Relaxed structures: NiTa2O6

In NiTa2O6, one Ni atom in 4 was replaced by Si, Mn or As. All runs used one cell of 36 atoms, in which the atoms and the lattice relaxed.

NiTa2O6 (P42/mnm), spin-polarized, relaxed in SOGGA (VASP):
{"group": "P4_2/mnm", "cell": {"a": 4.722, "c": 8.989}, "sites": [["Ni", "2a", 0, 0, 0], ["O", "4g", 0.1931, 0.1931, 0.5], ["O", "8j", 0.2025, 0.2025, 0.1715], ["Ta", "4e", 0, 0, 0.3308]]}

Si substituting for Ni in NiTa2O6 (P42/mnm), 1 in 4, spin-polarized, relaxed in r2SCAN (our DFT code):
{"group": "Immm", "cell": {"a": 6.569, "b": 6.636, "c": 18.197}, "sites": [["Ni", "2c", 0, 0, 0.5], ["Ni", "4j", 0, 0.5, 0.2506], ["O", "4g", 0, 0.295, 0], ["O", "4h", 0, 0.3036, 0.5], ["O", "8l", 0, 0.2951, 0.1619], ["O", "8l", 0, 0.2998, 0.339], ["O", "8m", 0.1851, 0, 0.0723], ["O", "8m", 0.1991, 0, 0.2499], ["O", "8m", 0.2026, 0, 0.4134], ["Si", "2a", 0, 0, 0], ["Ta", "4i", 0, 0, 0.1682], ["Ta", "4i", 0, 0, 0.3322], ["Ta", "4j", 0, 0.5, 0.0848], ["Ta", "4j", 0, 0.5, 0.4185]]}

Si substituting for Ni in NiTa2O6 (P42/mnm), 1 in 4, spin-polarized, relaxed in PBEsol (our DFT code):
{"group": "Immm", "cell": {"a": 6.59, "b": 6.654, "c": 18.02}, "sites": [["Ni", "2c", 0, 0, 0.5], ["Ni", "4j", 0, 0.5, 0.2499], ["O", "4g", 0, 0.2943, 0], ["O", "4h", 0, 0.3029, 0.5], ["O", "8l", 0, 0.293, 0.1616], ["O", "8l", 0, 0.2984, 0.339], ["O", "8m", 0.1861, 0, 0.0732], ["O", "8m", 0.1977, 0, 0.249], ["O", "8m", 0.2033, 0, 0.4141], ["Si", "2a", 0, 0, 0], ["Ta", "4i", 0, 0, 0.1696], ["Ta", "4i", 0, 0, 0.3348], ["Ta", "4j", 0, 0.5, 0.0855], ["Ta", "4j", 0, 0.5, 0.4182]]}

Si substituting for Ni in NiTa2O6 (P42/mnm), 1 in 4, spin-polarized, relaxed in SOGGA (VASP):
{"group": "Immm", "cell": {"a": 6.581, "b": 6.647, "c": 18.001}, "sites": [["Ni", "2c", 0, 0, 0.5], ["Ni", "4j", 0, 0.5, 0.2499], ["O", "4g", 0, 0.2934, 0], ["O", "4h", 0, 0.3023, 0.5], ["O", "8l", 0, 0.2935, 0.1619], ["O", "8l", 0, 0.2986, 0.3387], ["O", "8m", 0.1862, 0, 0.0733], ["O", "8m", 0.1986, 0, 0.2491], ["O", "8m", 0.2029, 0, 0.4144], ["Si", "2a", 0, 0, 0], ["Ta", "4i", 0, 0, 0.1695], ["Ta", "4i", 0, 0, 0.3345], ["Ta", "4j", 0, 0.5, 0.0854], ["Ta", "4j", 0, 0.5, 0.4182]]}

Mn substituting for Ni in NiTa2O6 (P42/mnm), 1 in 4, spin-polarized, relaxed in r2SCAN (our DFT code):
{"group": "Immm", "cell": {"a": 6.698, "b": 6.703, "c": 18.275}, "sites": [["Mn", "2a", 0, 0, 0], ["Ni", "2c", 0, 0, 0.5], ["Ni", "4j", 0, 0.5, 0.2499], ["O", "4g", 0, 0.3121, 0], ["O", "4h", 0, 0.3108, 0.5], ["O", "8l", 0, 0.2962, 0.3368], ["O", "8l", 0, 0.2974, 0.1631], ["O", "8m", 0.1908, 0, 0.2515], ["O", "8m", 0.2029, 0, 0.4137], ["O", "8m", 0.205, 0, 0.0908], ["Ta", "4i", 0, 0, 0.1683], ["Ta", "4i", 0, 0, 0.3356], ["Ta", "4j", 0, 0.5, 0.0846], ["Ta", "4j", 0, 0.5, 0.415]]}

Mn substituting for Ni in NiTa2O6 (P42/mnm), 1 in 4, spin-polarized, relaxed in PBEsol (our DFT code):
{"group": "Immm", "cell": {"a": 6.691, "b": 6.692, "c": 18.108}, "sites": [["Mn", "2a", 0, 0, 0], ["Ni", "2c", 0, 0, 0.5], ["Ni", "4j", 0, 0.5, 0.2501], ["O", "4g", 0, 0.3085, 0], ["O", "4h", 0, 0.309, 0.5], ["O", "8l", 0, 0.2964, 0.336], ["O", "8l", 0, 0.2976, 0.1638], ["O", "8m", 0.1926, 0, 0.2514], ["O", "8m", 0.2031, 0, 0.4147], ["O", "8m", 0.2037, 0, 0.0893], ["Ta", "4i", 0, 0, 0.1686], ["Ta", "4i", 0, 0, 0.3361], ["Ta", "4j", 0, 0.5, 0.085], ["Ta", "4j", 0, 0.5, 0.415]]}

Mn substituting for Ni in NiTa2O6 (P42/mnm), 1 in 4, spin-polarized, relaxed in SOGGA (VASP):
{"group": "Immm", "cell": {"a": 6.685, "b": 6.685, "c": 18.09}, "sites": [["Mn", "2a", 0, 0, 0], ["Ni", "2c", 0, 0, 0.5], ["Ni", "4j", 0, 0.5, 0.2499], ["O", "4e", 0.1922, 0.5, 0.5], ["O", "4f", 0.1916, 0.5, 0], ["O", "8l", 0, 0.1933, 0.2515], ["O", "8l", 0, 0.203, 0.4149], ["O", "8l", 0, 0.2036, 0.0892], ["O", "8m", 0.2023, 0.5, 0.336], ["O", "8m", 0.2035, 0.5, 0.1642], ["Ta", "4i", 0, 0, 0.1688], ["Ta", "4i", 0, 0, 0.3361], ["Ta", "4j", 0, 0.5, 0.085], ["Ta", "4j", 0, 0.5, 0.415]]}

As substituting for Ni in NiTa2O6 (P42/mnm), 1 in 4, spin-polarized, relaxed in r2SCAN (our DFT code):
36
Lattice="-4.7731 4.7394 0 -4.7825 -4.7487 0 -0.0047 -4.744 9.1732" pbc="T T T"
Ta -7.153 -2.417 1.546
O -8.601 -0.892 1.504
Ta -2.345 -2.359 1.618
O -3.823 -1.018 1.612
O -5.754 0.952 1.555
O -5.787 -3.72 1.821
O -3.341 -3.381 2.997
O -1.378 -1.428 2.978
O -6.283 -1.338 2.98
Ta -4.808 -0.017 2.984
O -3.448 1.46 2.951
Ta -4.76 -4.721 3.17
O -3.876 -0.921 4.519
O -5.698 -3.836 4.612
Ni -7.189 -2.381 4.559
Ni -2.412 -2.376 4.612
O -5.694 0.908 4.559
O -3.88 -5.665 4.652
Ta -4.756 0.023 6.001
O -6.287 -6.082 6.191
Ta -4.813 -4.761 6.187
O -8.119 -3.386 6.173
O -3.453 -3.284 6.22
O -6.156 -1.432 6.192
O -1.009 -3.716 7.349
O -3.828 -5.762 7.559
O -5.759 -3.792 7.615
Ta -7.123 -2.364 7.553
Ta -2.375 -2.412 7.624
O -3.823 -0.887 7.667
O -6.26 -6.261 9.172
O -1.637 -6.321 9.172
Ni -4.782 -4.776 9.172
As -9.313 -4.722 9.172
O -8.064 -3.408 9.172
O -3.277 -3.305 9.172

As substituting for Ni in NiTa2O6 (P42/mnm), 1 in 4, spin-polarized, relaxed in PBEsol (our DFT code):
36
Lattice="-4.7647 4.7428 0 -4.7815 -4.7597 0 -0.0084 -4.7513 9.075" pbc="T T T"
Ta -7.152 -2.418 1.539
O -8.585 -0.914 1.536
O -5.759 0.949 1.526
Ta -2.356 -2.361 1.606
O -3.82 -1.016 1.561
O -5.76 -3.748 1.743
Ta -4.802 -0.02 2.936
O -3.424 1.438 2.934
O -3.349 -3.376 2.983
O -6.254 -1.369 2.966
O -1.386 -1.42 2.963
Ta -4.759 -4.736 3.139
Ni -7.18 -2.391 4.517
O -3.866 -0.928 4.468
O -5.694 0.907 4.496
O -3.875 -5.679 4.605
O -5.702 -3.845 4.577
Ni -2.407 -2.383 4.555
Ta -4.751 0.015 5.934
O -6.262 -6.121 6.106
Ta -4.81 -4.771 6.136
O -8.122 -3.385 6.09
O -3.433 -3.314 6.138
O -6.159 -1.429 6.109
O -0.987 -3.74 7.33
O -3.829 -5.767 7.511
O -5.768 -3.802 7.546
Ta -7.13 -2.369 7.466
Ta -2.379 -2.41 7.534
O -3.812 -0.906 7.536
O -6.268 -6.262 9.074
O -1.611 -6.321 9.074
Ni -4.788 -4.78 9.074
As -9.357 -4.723 9.074
O -8.083 -3.391 9.074
O -3.288 -3.301 9.074

As substituting for Ni in NiTa2O6 (P42/mnm), 1 in 4, spin-polarized, relaxed in SOGGA (VASP):
36
Lattice="-4.7528 4.7375 0 -4.7707 -4.7554 0 -0.009 -4.7465 9.0637" pbc="T T T"
Ta -7.138 -2.41 1.535
O -8.568 -0.918 1.537
O -5.746 0.945 1.52
Ta -2.357 -2.362 1.599
O -3.809 -1.011 1.554
O -5.741 -3.751 1.722
Ta -4.788 -0.017 2.936
O -3.41 1.436 2.937
O -3.342 -3.373 2.981
O -6.235 -1.374 2.966
O -1.383 -1.422 2.964
Ta -4.751 -4.739 3.133
Ni -7.161 -2.39 4.514
Ni -2.399 -2.381 4.547
O -3.85 -0.931 4.461
O -5.685 0.908 4.49
O -3.859 -5.677 4.6
O -5.694 -3.839 4.571
Ta -4.742 0.008 5.928
O -6.244 -6.121 6.095
Ta -4.797 -4.764 6.125
O -8.104 -3.382 6.08
O -3.419 -3.311 6.124
O -6.145 -1.431 6.097
O -0.979 -3.742 7.339
O -3.818 -5.758 7.507
O -5.755 -3.801 7.541
Ta -7.119 -2.371 7.462
Ta -2.376 -2.401 7.526
O -3.806 -0.909 7.524
O -1.588 -6.304 9.062
O -6.249 -6.249 9.062
Ni -4.775 -4.773 9.062
As -9.37 -4.717 9.062
O -8.072 -3.374 9.062
O -3.285 -3.3 9.062
